Relaxed structures: SrCaPt6Ga4

In SrCaPt6Ga4, every Ga atom was replaced by Al or In. Each began in the structure of SrCaPt6Ga4, and the atoms and the lattice relaxed within its symmetry.

SrCaPt6Ga4 (P6/mmm), relaxed in r2SCAN-L (VASP):
{"group": "P6/mmm", "cell": {"a": 5.672, "c": 7.938}, "sites": [["Ca", "1a", 0, 0, 0], ["Ga", "2c", "1/3", "2/3", 0], ["Ga", "2d", "1/3", "2/3", 0.5], ["Pt", "6i", 0, 0.5, 0.2487], ["Sr", "1b", 0, 0, 0.5]]}

SrCaPt6Ga4 (P6/mmm), relaxed in HISS (our DFT code):
{"group": "P6/mmm", "cell": {"a": 5.623, "c": 7.867}, "sites": [["Ca", "1a", 0, 0, 0], ["Ga", "2c", "1/3", "2/3", 0], ["Ga", "2d", "1/3", "2/3", 0.5], ["Pt", "6i", 0, 0.5, 0.2489], ["Sr", "1b", 0, 0, 0.5]]}

SrCaPt6Al4 (P6/mmm), relaxed in PBEsol (VASP):
{"group": "P6/mmm", "cell": {"a": 5.6, "c": 7.821}, "sites": [["Al", "2c", "1/3", "2/3", 0], ["Al", "2d", "1/3", "2/3", 0.5], ["Ca", "1a", 0, 0, 0], ["Pt", "6i", 0, 0.5, 0.2488], ["Sr", "1b", 0, 0, 0.5]]}

SrCaPt6Al4 (P6/mmm), relaxed in r2SCAN-L (VASP):
{"group": "P6/mmm", "cell": {"a": 5.679, "c": 7.813}, "sites": [["Al", "2c", "1/3", "2/3", 0], ["Al", "2d", "1/3", "2/3", 0.5], ["Ca", "1a", 0, 0, 0], ["Pt", "6i", 0, 0.5, 0.2487], ["Sr", "1b", 0, 0, 0.5]]}

SrCaPt6Al4 (P6/mmm), relaxed in HISS (our DFT code):
{"group": "P6/mmm", "cell": {"a": 5.634, "c": 7.761}, "sites": [["Al", "2c", "1/3", "2/3", 0], ["Al", "2d", "1/3", "2/3", 0.5], ["Ca", "1a", 0, 0, 0], ["Pt", "6i", 0, 0.5, 0.2488], ["Sr", "1b", 0, 0, 0.5]]}

SrCaPt6Al4 (P6/mmm), relaxed in HSE06 (our DFT code):
{"group": "P6/mmm", "cell": {"a": 5.647, "c": 7.785}, "sites": [["Al", "2c", "1/3", "2/3", 0], ["Al", "2d", "1/3", "2/3", 0.5], ["Ca", "1a", 0, 0, 0], ["Pt", "6i", 0, 0.5, 0.2488], ["Sr", "1b", 0, 0, 0.5]]}

SrCaPt6In4 (P6/mmm), unstable to distortion according to a learned potential, relaxed in PBEsol (VASP):
{"group": "P6/mmm", "cell": {"a": 5.72, "c": 8.574}, "sites": [["Ca", "1a", 0, 0, 0], ["In", "2c", "1/3", "2/3", 0], ["In", "2d", "1/3", "2/3", 0.5], ["Pt", "6i", 0, 0.5, 0.2495], ["Sr", "1b", 0, 0, 0.5]]}

SrCaPt6In4 (P6/mmm), unstable to distortion according to a learned potential, relaxed in r2SCAN-L (VASP):
{"group": "P6/mmm", "cell": {"a": 5.821, "c": 8.62}, "sites": [["Ca", "1a", 0, 0, 0], ["In", "2c", "1/3", "2/3", 0], ["In", "2d", "1/3", "2/3", 0.5], ["Pt", "6i", 0, 0.5, 0.2495], ["Sr", "1b", 0, 0, 0.5]]}

SrCaPt6In4 (P6/mmm), unstable to distortion according to a learned potential, relaxed in HISS (our DFT code):
{"group": "P6/mmm", "cell": {"a": 5.782, "c": 8.504}, "sites": [["Ca", "1a", 0, 0, 0], ["In", "2c", "1/3", "2/3", 0], ["In", "2d", "1/3", "2/3", 0.5], ["Pt", "6i", 0, 0.5, 0.2496], ["Sr", "1b", 0, 0, 0.5]]}

SrCaPt6In4 (P6/mmm), unstable to distortion according to a learned potential, relaxed in HSE06 (our DFT code):
{"group": "P6/mmm", "cell": {"a": 5.791, "c": 8.544}, "sites": [["Ca", "1a", 0, 0, 0], ["In", "2c", "1/3", "2/3", 0], ["In", "2d", "1/3", "2/3", 0.5], ["Pt", "6i", 0, 0.5, 0.2496], ["Sr", "1b", 0, 0, 0.5]]}

SrCaPt6Al4 (P6/mmm), held on the lattice of SrCaPt6Ga4, relaxed in r2SCAN (our DFT code):
{"group": "P6/mmm", "cell": {"a": 5.632, "c": 7.893}, "sites": [["Al", "2c", "1/3", "2/3", 0], ["Al", "2d", "1/3", "2/3", 0.5], ["Ca", "1a", 0, 0, 0], ["Pt", "6i", 0, 0.5, 0.2488], ["Sr", "1b", 0, 0, 0.5]]}

SrCaPt6Al4 (P6/mmm), held on the lattice of SrCaPt6Ga4, relaxed in PBEsol (VASP):
{"group": "P6/mmm", "cell": {"a": 5.588, "c": 7.902}, "sites": [["Al", "2c", "1/3", "2/3", 0], ["Al", "2d", "1/3", "2/3", 0.5], ["Ca", "1a", 0, 0, 0], ["Pt", "6i", 0, 0.5, 0.2488], ["Sr", "1b", 0, 0, 0.5]]}

SrCaPt6Al4 (P6/mmm), held on the lattice of SrCaPt6Ga4, relaxed in r2SCAN-L (VASP):
{"group": "P6/mmm", "cell": {"a": 5.672, "c": 7.938}, "sites": [["Al", "2c", "1/3", "2/3", 0], ["Al", "2d", "1/3", "2/3", 0.5], ["Ca", "1a", 0, 0, 0], ["Pt", "6i", 0, 0.5, 0.2487], ["Sr", "1b", 0, 0, 0.5]]}

SrCaPt6Al4 (P6/mmm), held on the lattice of SrCaPt6Ga4, relaxed in HISS (our DFT code):
{"group": "P6/mmm", "cell": {"a": 5.623, "c": 7.867}, "sites": [["Al", "2c", "1/3", "2/3", 0], ["Al", "2d", "1/3", "2/3", 0.5], ["Ca", "1a", 0, 0, 0], ["Pt", "6i", 0, 0.5, 0.2488], ["Sr", "1b", 0, 0, 0.5]]}

SrCaPt6Al4 (P6/mmm), held on the lattice of SrCaPt6Ga4, relaxed in HSE06 (our DFT code):
{"group": "P6/mmm", "cell": {"a": 5.636, "c": 7.906}, "sites": [["Al", "2c", "1/3", "2/3", 0], ["Al", "2d", "1/3", "2/3", 0.5], ["Ca", "1a", 0, 0, 0], ["Pt", "6i", 0, 0.5, 0.2488], ["Sr", "1b", 0, 0, 0.5]]}
